Relaxed structures: TiNi2Al

Films of TiNi2Al with (110) faces were cut to different thicknesses. Each has the bulk's composition, and bare surfaces. The in-plane lattice was held at the bulk's, and all atoms relaxed.

The (110) surface of TiNi2Al (Fm-3m), 4.2 Å film, relaxed in PBE (Quantum ESPRESSO):
8
Lattice="4.1706 0 0 0 5.8982 0 0 0 15.0851" pbc="T T F"
Ti 2.085 0 6.5
Al 2.085 2.949 6.493
Ni 0 1.55 6.657
Ni 0 4.348 6.657
Ni 2.085 1.399 8.428
Ni 2.085 4.499 8.428
Al 0 0 8.593
Ti 0 2.949 8.585

The (110) surface of TiNi2Al (Fm-3m), 6.3 Å film, relaxed in PBE (Quantum ESPRESSO):
12
Lattice="4.1706 0 0 0 5.8982 0 0 0 17.1702" pbc="T T F"
Ti 2.085 0 6.479
Al 2.085 2.949 6.525
Ni 0 1.505 6.64
Ni 0 4.394 6.64
Al 0 0 8.585
Ni 2.085 1.365 8.585
Ti 0 2.949 8.585
Ni 2.085 4.533 8.585
Ni 0 1.505 10.53
Ni 0 4.394 10.53
Al 2.085 2.949 10.646
Ti 2.085 0 10.691

The (110) surface of TiNi2Al (Fm-3m), 8.3 Å film, relaxed in PBE (Quantum ESPRESSO):
16
Lattice="4.1706 0 0 0 5.8982 0 0 0 19.2553" pbc="T T F"
Ti 2.085 0 6.46
Al 2.085 2.949 6.492
Ni 0 1.502 6.647
Ni 0 4.396 6.647
Ni 2.085 1.402 8.537
Ni 2.085 4.496 8.537
Al 0 0 8.613
Ti 0 2.949 8.586
Al 2.085 2.949 10.643
Ti 2.085 0 10.669
Ni 0 1.547 10.718
Ni 0 4.352 10.718
Ni 2.085 1.447 12.609
Ni 2.085 4.452 12.609
Al 0 0 12.764
Ti 0 2.949 12.795
